Hexagonal InB3N2As2 from first principles

This crystal was built from AlB3N2As2 (P-6m2; itself made from BN by substitution) by replacing Al by In.

Method
Structure relaxed by rev-vdW-DF2 in the program VASP. Relaxed separately: vdW-DF3-opt1 (Quantum ESPRESSO).

Computing times, on virtual CPUs of a shared Intel Xeon server
Method | k-points | One run
rev-vdW-DF2 (VASP) | 13×13×4 | not given
vdW-DF3-opt1 (Quantum ESPRESSO) | 13×13×4 | 2.1 min on 6 CPUs
HSE06 (VASP) | 7×7×2 | not given
One run is the wall time to compute the 8-atom cell from scratch, at fixed geometry with those k-points, plus any analysis of its bands, orbitals and charges, which differs between methods.

A machine-learned potential finds that this structure, once disturbed, distorts and gains at least 2110 meV per atom. vdW-DF3-opt1 is a nonlocal van der Waals functional of the third generation, whose exchange and kernel were fitted together to molecular dimers. The density of states is a broadened average over interpolated bands, and can be 20% or more from the value at the Fermi level itself.

Structure
Hexagonal, P-6m2 (No. 187), with a = 3.709 Å, c = 11.791 Å
B 2i (2/3, 1/3, 0.2622), 1a (0, 0, 0)
N 2g (0, 0, 0.2788)
In 1b (0, 0, 1/2)
As 1c (1/3, 2/3, 0), 1d (1/3, 2/3, 1/2)

Properties
Property | rev-vdW-DF2 | vdW-DF3-opt1
Formation energy (eV/atom) | 2.165 | n/a
Volume per atom (Å³) | 17.56 | 17.18
Density of states at E_F (states/eV per atom) | 0.39 | 0.39

It has no band gap in rev-vdW-DF2, and the states at the Fermi level are mainly As p and N p. Local-orbital LDA in the program SIESTA has no result, as its cell changes shape by over a third as it relaxes. r2SCAN+rVV10 in the program VASP has no result, as it relaxes the parent to another structure.

Stability
In rev-vdW-DF2 it is unstable against its elements.